Computed properties of NaLi3Zr2Se6 (C2)

This crystal was modelled from Na2ZrSe3 (C2/m) by replacing 75% of the Na by Li in an ordered pattern.

Our DFT code relaxed the cell in r2SCAN, with our DFT code's soft PAW datasets, plane waves to 500 eV, Gaussian smearing of 0.02 eV. That geometry also served for G0W0@r2SCAN (VASP). A copy was also relaxed with PBEsol (our DFT code).

Computing times, on virtual CPUs of a shared Intel Xeon server
Method | k-points | One run
r2SCAN (our DFT code) | 4×4×4 | 3.4 min on 2 CPUs
PBEsol (our DFT code) | 4×4×4 | 1.7 min on 1 CPU
LAK (VASP) | 4×4×4 | not given
DD-r2SCANH (VASP) | 3×3×2 | not given
HSE06 (VASP) | 3×3×2 | not given
G0W0@r2SCAN (VASP) | 3×3×2 | not given
evGW0@r2SCAN (VASP) | 2×2×2 | not given
One run is the wall time to compute the 12-atom cell from scratch, at fixed geometry with those k-points, plus any analysis of its bands, orbitals and charges, which differs between methods. One run of DD-r2SCANH (VASP) leaves out the run for its permittivity.

The G0W0@r2SCAN k-mesh misses a band edge, which was reached by a step of 0.24 eV along the r2SCAN bands.

Monoclinic, C2 (No. 5), with a = 6.800 Å, b = 11.681 Å, c = 6.909 Å, β = 108.8°
Li 2a (0, 0.9978, 0), 2b (0, 0.4996, 1/2), 2a (0, 0.3296, 0)
Na 2a (0, 0.6623, 0)
Se 4c (0.275, 0.4987, 0.260), 4c (0.246, 0.1735, 0.265), 4c (0.246, 0.3320, 0.732)
Zr 2b (0, 0.1690, 1/2), 2b (0, 0.8334, 1/2)

Property | Method and value
Band gap (eV) | r2SCAN gives 1.41, G0W0@r2SCAN gives 2.14, PBEsol gives 0.91
Formation energy (eV/atom) | r2SCAN gives −1.539, PBEsol gives −1.321
Volume per atom (Å³) | r2SCAN gives 21.65, PBEsol gives 20.86
Mean static permittivity | r2SCAN gives 28.8
Harmonic-mean electron mass (m_e) | r2SCAN gives 0.590
Harmonic-mean hole mass (m_e) | r2SCAN gives 0.46

In r2SCAN the gap is indirect; the valence edge is mainly Se p; the conduction edge is mainly Zr d. The self-consistent evGW0@r2SCAN in the program VASP gives a band gap of 2.16 eV.

At 0 K, r2SCAN finds no imaginary vibration at the zone centre. Its r2SCAN energy of mixing from Na2ZrSe3 and Li2ZrSe3 in the C2/m structure is +7 meV/atom.